Relaxed structures: Cd5HgS6

In Cd5HgS6, every Cd atom was replaced by Mg, Zn or Pb. Each began in the structure of Cd5HgS6, and the atoms and the lattice relaxed within its symmetry.

Mg5HgS6 (P3m1), relaxed in r2SCAN (VASP):
{"group": "P3m1", "cell": {"a": 4.051, "c": 19.554}, "sites": [["Hg", "1a", 0, 0, 0.1696], ["Mg", "1a", 0, 0, 0.5019], ["Mg", "1a", 0, 0, 0.8297], ["Mg", "1b", "1/3", "2/3", 0.3378], ["Mg", "1b", "1/3", "2/3", 0.6657], ["Mg", "1b", "1/3", "2/3", 0.9931], ["S", "1a", 0, 0, 0.3006], ["S", "1a", 0, 0, 0.6272], ["S", "1a", 0, 0, 0.955], ["S", "1b", "1/3", "2/3", 0.1189], ["S", "1b", "1/3", "2/3", 0.4633], ["S", "1b", "1/3", "2/3", 0.7911]]}

Mg5HgS6 (P3m1), relaxed in LDA (CP2K):
{"group": "P3m1", "cell": {"a": 4.035, "c": 19.434}, "sites": [["Hg", "1a", 0, 0, 0.1689], ["Mg", "1a", 0, 0, 0.5002], ["Mg", "1a", 0, 0, 0.8302], ["Mg", "1b", "1/3", "2/3", 0.3359], ["Mg", "1b", "1/3", "2/3", 0.6657], ["Mg", "1b", "1/3", "2/3", 0.9959], ["S", "1a", 0, 0, 0.2986], ["S", "1a", 0, 0, 0.6265], ["S", "1a", 0, 0, 0.9565], ["S", "1b", "1/3", "2/3", 0.1223], ["S", "1b", "1/3", "2/3", 0.4617], ["S", "1b", "1/3", "2/3", 0.7916]]}

Zn5HgS6 (P3m1), relaxed in LDA (CP2K):
{"group": "P3m1", "cell": {"a": 3.791, "c": 18.901}, "sites": [["Hg", "1a", 0, 0, 0.1729], ["S", "1a", 0, 0, 0.3037], ["S", "1a", 0, 0, 0.6269], ["S", "1a", 0, 0, 0.9506], ["S", "1b", "1/3", "2/3", 0.1112], ["S", "1b", "1/3", "2/3", 0.4651], ["S", "1b", "1/3", "2/3", 0.7887], ["Zn", "1a", 0, 0, 0.5053], ["Zn", "1a", 0, 0, 0.8289], ["Zn", "1b", "1/3", "2/3", 0.3433], ["Zn", "1b", "1/3", "2/3", 0.6671], ["Zn", "1b", "1/3", "2/3", 0.9902]]}

Pb5HgS6 (P-6m2), unstable to distortion according to a learned potential, relaxed in r2SCAN (VASP):
{"group": "P-6m2", "cell": {"a": 4.975, "c": 17.516}, "sites": [["Hg", "1a", 0, 0, 0], ["Pb", "1d", "1/3", "2/3", 0.5], ["Pb", "2g", 0, 0, 0.3308], ["Pb", "2h", "1/3", "2/3", 0.1584], ["S", "1b", 0, 0, 0.5], ["S", "1c", "1/3", "2/3", 0], ["S", "2g", 0, 0, 0.1522], ["S", "2h", "1/3", "2/3", 0.3323]]}

Pb5HgS6 (P-6m2), unstable to distortion according to a learned potential, relaxed in LDA (CP2K):
{"group": "P-6m2", "cell": {"a": 4.841, "c": 17.094}, "sites": [["Hg", "1a", 0, 0, 0], ["Pb", "1d", "1/3", "2/3", 0.5], ["Pb", "2g", 0, 0, 0.3311], ["Pb", "2h", "1/3", "2/3", 0.1609], ["S", "1b", 0, 0, 0.5], ["S", "1c", "1/3", "2/3", 0], ["S", "2g", 0, 0, 0.1549], ["S", "2h", "1/3", "2/3", 0.3317]]}

Zn5HgS6 (P3m1), held on the lattice of Cd5HgS6, relaxed in r2SCAN (VASP):
{"group": "P3m1", "cell": {"a": 4.174, "c": 20.354}, "sites": [["Hg", "1a", 0, 0, 0.1681], ["S", "1a", 0, 0, 0.3036], ["S", "1a", 0, 0, 0.6271], ["S", "1a", 0, 0, 0.9511], ["S", "1b", "1/3", "2/3", 0.1131], ["S", "1b", "1/3", "2/3", 0.4656], ["S", "1b", "1/3", "2/3", 0.7888], ["Zn", "1a", 0, 0, 0.5056], ["Zn", "1a", 0, 0, 0.829], ["Zn", "1b", "1/3", "2/3", 0.3437], ["Zn", "1b", "1/3", "2/3", 0.6669], ["Zn", "1b", "1/3", "2/3", 0.9911]]}

Zn5HgS6 (P3m1), held on the lattice of Cd5HgS6, relaxed in LDA (CP2K):
{"group": "P3m1", "cell": {"a": 4.108, "c": 20.106}, "sites": [["Hg", "1a", 0, 0, 0.1683], ["S", "1a", 0, 0, 0.3028], ["S", "1a", 0, 0, 0.6272], ["S", "1a", 0, 0, 0.9517], ["S", "1b", "1/3", "2/3", 0.1137], ["S", "1b", "1/3", "2/3", 0.4649], ["S", "1b", "1/3", "2/3", 0.7894], ["Zn", "1a", 0, 0, 0.505], ["Zn", "1a", 0, 0, 0.8295], ["Zn", "1b", "1/3", "2/3", 0.3426], ["Zn", "1b", "1/3", "2/3", 0.6673], ["Zn", "1b", "1/3", "2/3", 0.9916]]}
